Relaxed structures: MgAg2SnTe4

A uniaxial stress strained MgAg2SnTe4 along [100]. Positive strain is tensile. The atoms and the rest of the lattice relaxed, so that the only stress is the imposed one.

MgAg2SnTe4 (I-4), relaxed in HSE06 (our DFT code):
{"group": "I-4", "cell": {"a": 6.507, "c": 12.763}, "sites": [["Ag", "2a", 0, 0, 0], ["Ag", "2d", 0, 0.5, 0.75], ["Mg", "2b", 0, 0, 0.5], ["Sn", "2c", 0, 0.5, 0.25], ["Te", "8g", 0.2463, 0.7464, 0.3753]]}

MgAg2SnTe4 (I-4), relaxed in WC (SIESTA):
{"group": "I-4", "cell": {"a": 6.456, "c": 12.804}, "sites": [["Ag", "2a", 0, 0, 0], ["Ag", "2d", 0, 0.5, 0.75], ["Mg", "2b", 0, 0, 0.5], ["Sn", "2c", 0, 0.5, 0.25], ["Te", "8g", 0.2446, 0.7508, 0.8763]]}

MgAg2SnTe4 (I-4), -2.4% uniaxial strain along [100], relaxed in HSE06 (our DFT code):
{"group": "C2", "cell": {"a": 9.134, "b": 12.888, "c": 6.35, "beta": 134.02}, "sites": [["Ag", "2a", 0, 0.9981, 0], ["Ag", "2b", 0, 0.7498, 0.5], ["Mg", "2a", 0, 0.5018, 0], ["Sn", "2b", 0, 0.2502, 0.5], ["Te", "4c", 0.2452, 0.1249, 0.4968], ["Te", "4c", 0.2452, 0.3752, 0.9938]]}

MgAg2SnTe4 (I-4), -2.4% uniaxial strain along [100], relaxed in PBEsol (our DFT code):
{"group": "C2", "cell": {"a": 8.998, "b": 12.84, "c": 6.254, "beta": 133.99}, "sites": [["Ag", "2a", 0, 0.9981, 0], ["Ag", "2b", 0, 0.7495, 0.5], ["Mg", "2a", 0, 0.5019, 0], ["Sn", "2b", 0, 0.2504, 0.5], ["Te", "4c", 0.2458, 0.8758, 0.9947], ["Te", "4c", 0.2469, 0.1242, 0.4896]]}

MgAg2SnTe4 (I-4), -2.4% uniaxial strain along [100], relaxed in r2SCAN (our DFT code):
{"group": "C2", "cell": {"a": 9.117, "b": 12.895, "c": 6.338, "beta": 134.03}, "sites": [["Ag", "2a", 0, 0.9981, 0], ["Ag", "2b", 0, 0.7499, 0.5], ["Mg", "2a", 0, 0.5017, 0], ["Sn", "2b", 0, 0.2501, 0.5], ["Te", "4c", 0.2464, 0.1244, 0.4953], ["Te", "4c", 0.2479, 0.3757, 0.9975]]}

MgAg2SnTe4 (I-4), -1.2% uniaxial strain along [100], relaxed in HSE06 (our DFT code):
{"group": "C2", "cell": {"a": 9.165, "b": 12.83, "c": 6.428, "beta": 134.51}, "sites": [["Ag", "2a", 0, 0.9993, 0], ["Ag", "2b", 0, 0.75, 0.5], ["Mg", "2a", 0, 0.5007, 0], ["Sn", "2b", 0, 0.25, 0.5], ["Te", "4c", 0.2459, 0.3752, 0.9931], ["Te", "4c", 0.2461, 0.1248, 0.4988]]}

MgAg2SnTe4 (I-4), -1.2% uniaxial strain along [100], relaxed in PBEsol (our DFT code):
{"group": "C2", "cell": {"a": 9.026, "b": 12.782, "c": 6.331, "beta": 134.49}, "sites": [["Ag", "2a", 0, 0.9994, 0], ["Ag", "2b", 0, 0.7499, 0.5], ["Mg", "2a", 0, 0.5008, 0], ["Sn", "2b", 0, 0.2501, 0.5], ["Te", "4c", 0.2451, 0.8758, 0.9955], ["Te", "4c", 0.248, 0.1241, 0.4917]]}

MgAg2SnTe4 (I-4), -1.2% uniaxial strain along [100], relaxed in r2SCAN (our DFT code):
{"group": "C2", "cell": {"a": 9.15, "b": 12.83, "c": 6.416, "beta": 134.52}, "sites": [["Ag", "2a", 0, 0.999, 0], ["Ag", "2b", 0, 0.7499, 0.5], ["Mg", "2a", 0, 0.5009, 0], ["Sn", "2b", 0, 0.2501, 0.5], ["Te", "4c", 0.2469, 0.1243, 0.4969], ["Te", "4c", 0.2484, 0.3757, 0.9971]]}

MgAg2SnTe4 (I-4), +1.2% uniaxial strain along [100], relaxed in HSE06 (our DFT code):
{"group": "C2", "cell": {"a": 9.236, "b": 12.701, "c": 6.478, "beta": 134.53}, "sites": [["Ag", "2a", 0, 0.001, 0], ["Ag", "2b", 0, 0.2501, 0.5], ["Mg", "2a", 0, 0.4991, 0], ["Sn", "2b", 0, 0.75, 0.5], ["Te", "4c", 0.2452, 0.6246, 0.9922], ["Te", "4c", 0.2454, 0.8754, 0.4986]]}

MgAg2SnTe4 (I-4), +1.2% uniaxial strain along [100], relaxed in PBEsol (our DFT code):
{"group": "C2", "cell": {"a": 9.091, "b": 12.651, "c": 6.376, "beta": 134.5}, "sites": [["Ag", "2a", 0, 0.0009, 0], ["Ag", "2b", 0, 0.2502, 0.5], ["Mg", "2a", 0, 0.499, 0], ["Sn", "2b", 0, 0.7498, 0.5], ["Te", "4c", 0.2455, 0.124, 0.9961], ["Te", "4c", 0.2475, 0.8761, 0.4915]]}

MgAg2SnTe4 (I-4), +1.2% uniaxial strain along [100], relaxed in r2SCAN (our DFT code):
{"group": "C2", "cell": {"a": 9.217, "b": 12.7, "c": 6.463, "beta": 134.52}, "sites": [["Ag", "2a", 0, 0.001, 0], ["Ag", "2b", 0, 0.2501, 0.5], ["Mg", "2a", 0, 0.499, 0], ["Sn", "2b", 0, 0.7499, 0.5], ["Te", "4c", 0.2466, 0.8758, 0.497], ["Te", "4c", 0.2479, 0.6241, 0.9962]]}

MgAg2SnTe4 (I-4), +2.4% uniaxial strain along [100], relaxed in HSE06 (our DFT code):
{"group": "C2", "cell": {"a": 9.27, "b": 12.637, "c": 6.449, "beta": 134.06}, "sites": [["Ag", "2a", 0, 0.002, 0], ["Ag", "2b", 0, 0.2501, 0.5], ["Mg", "2a", 0, 0.4981, 0], ["Sn", "2b", 0, 0.7499, 0.5], ["Te", "4c", 0.244, 0.6245, 0.9917], ["Te", "4c", 0.2445, 0.8755, 0.4972]]}

MgAg2SnTe4 (I-4), +2.4% uniaxial strain along [100], relaxed in PBEsol (our DFT code):
{"group": "C2", "cell": {"a": 9.122, "b": 12.588, "c": 6.344, "beta": 134.0}, "sites": [["Ag", "2a", 0, 0.0019, 0], ["Ag", "2b", 0, 0.2504, 0.5], ["Mg", "2a", 0, 0.498, 0], ["Sn", "2b", 0, 0.7497, 0.5], ["Te", "4c", 0.2464, 0.8762, 0.4897], ["Te", "4c", 0.2465, 0.1239, 0.9963]]}

MgAg2SnTe4 (I-4), +2.4% uniaxial strain along [100], relaxed in r2SCAN (our DFT code):
{"group": "C2", "cell": {"a": 9.251, "b": 12.635, "c": 6.434, "beta": 134.05}, "sites": [["Ag", "2a", 0, 0.0021, 0], ["Ag", "2b", 0, 0.2501, 0.5], ["Mg", "2a", 0, 0.4981, 0], ["Sn", "2b", 0, 0.7499, 0.5], ["Te", "4c", 0.2457, 0.8759, 0.4955], ["Te", "4c", 0.2468, 0.624, 0.9958]]}

MgAg2SnTe4 (I-4), +2.4% uniaxial strain along [100], relaxed in WC (SIESTA):
{"group": "C2", "cell": {"a": 9.183, "b": 12.697, "c": 6.378, "beta": 133.95}, "sites": [["Ag", "2a", 0, 0.003, 0], ["Ag", "2b", 0, 0.2504, 0.5], ["Mg", "2a", 0, 0.4971, 0], ["Sn", "2b", 0, 0.7496, 0.5], ["Te", "4c", 0.2462, 0.8763, 0.4887], ["Te", "4c", 0.2473, 0.1236, 0.9956]]}

MgAg2SnTe4 (I-4), +2.4% uniaxial strain along [100], other dimensions held, relaxed in HSE06 (our DFT code):
{"group": "C2", "cell": {"a": 9.312, "b": 12.764, "c": 6.506, "beta": 134.32}, "sites": [["Ag", "2a", 0, 0.0013, 0], ["Ag", "2b", 0, 0.2501, 0.5], ["Mg", "2a", 0, 0.4988, 0], ["Sn", "2b", 0, 0.75, 0.5], ["Te", "4c", 0.2439, 0.6247, 0.9904], ["Te", "4c", 0.2444, 0.8752, 0.4983]]}

MgAg2SnTe4 (I-4), +2.4% uniaxial strain along [100], other dimensions held, relaxed in PBEsol (our DFT code):
{"group": "C2", "cell": {"a": 9.171, "b": 12.715, "c": 6.407, "beta": 134.32}, "sites": [["Ag", "2a", 0, 0.0012, 0], ["Ag", "2b", 0, 0.2503, 0.5], ["Mg", "2a", 0, 0.4988, 0], ["Sn", "2b", 0, 0.7498, 0.5], ["Te", "4c", 0.2461, 0.1241, 0.9972], ["Te", "4c", 0.2465, 0.8758, 0.4905]]}

MgAg2SnTe4 (I-4), +2.4% uniaxial strain along [100], other dimensions held, relaxed in r2SCAN (our DFT code):
{"group": "C2", "cell": {"a": 9.294, "b": 12.765, "c": 6.493, "beta": 134.32}, "sites": [["Ag", "2a", 0, 0.0013, 0], ["Ag", "2b", 0, 0.2501, 0.5], ["Mg", "2a", 0, 0.4988, 0], ["Sn", "2b", 0, 0.7499, 0.5], ["Te", "4c", 0.2456, 0.8757, 0.4965], ["Te", "4c", 0.2469, 0.6243, 0.9947]]}
